TaTiRu4Rh2 (P4/mmm)

TaTiRu4Rh2 was modelled from TaNbRu4Rh2 (P4/mmm; itself made from TaRu3 by substitution) by replacing Nb by Ti.

Structure relaxed by r2SCAN in our DFT code. Relaxed separately: PBEsol (our DFT code).

Computing times, on virtual CPUs of a shared AMD EPYC server
Method | k-points | One run
r2SCAN (our DFT code) | 7×7×9 | 45 s on 1 CPU
PBEsol (our DFT code) | 7×7×9 | 26 s on 1 CPU
LAK (VASP) | 7×7×9 | not given
HSE06 (our DFT code) | 6×6×7 | 54 s on 4 CPUs
HSE12s (our DFT code) | 6×6×7 | 62 s on 4 CPUs
One run is the wall time to compute the 8-atom cell from scratch, at fixed geometry with those k-points, plus any analysis of its bands, orbitals and charges, which differs between methods.

The resistivity is only the part that phonons cause in a perfect, ordered crystal, by the Boltzmann equation with harmonic phonons and no thermal expansion. In tests, half of 74 compounds measured 1.1 to 2 times r2SCAN's value, or 1.2 to 2.1 times PBEsol's, in part from their defects. A quarter measured more, carbides often several times as much, and a few about a third less than was computed. Spin-orbit coupling is left out, and can matter with Ta: in tests with Ta, W, Re, Ir and Pt, leaving it out put the resistivity 4 to 36% low. The mean over directions is the inverse of the mean conductivity, and is near a polycrystal's value.

data_TaTiRu4Rh2
_symmetry_space_group_name_H-M 'P4/mmm'
_symmetry_Int_Tables_number 123
_cell_length_a 5.402
_cell_length_b 5.402
_cell_length_c 3.9
_cell_angle_alpha 90
_cell_angle_beta 90
_cell_angle_gamma 90
loop_
_atom_site_label
_atom_site_fract_x
_atom_site_fract_y
_atom_site_fract_z
Ti1 0 0 0.5
Ru1 0.2465 0.2465 0
Rh1 0 0.5 0.5
Ta1 0.5 0.5 0.5

Property | Method and value
Formation energy (eV/atom) | r2SCAN gives −0.357, PBEsol gives −0.330
Volume per atom (Å³) | r2SCAN gives 14.23, PBEsol gives 14.02
Resistivity from phonons at 300 K (mean over directions), in μΩ cm | r2SCAN gives 17.2, PBEsol gives 15.5
Bulk modulus (GPa) | PBEsol gives 287

It has no band gap in r2SCAN. It has none in HSE06 or HSE12s either.

At 0 K, r2SCAN finds no imaginary vibration in a supercell of 96 atoms.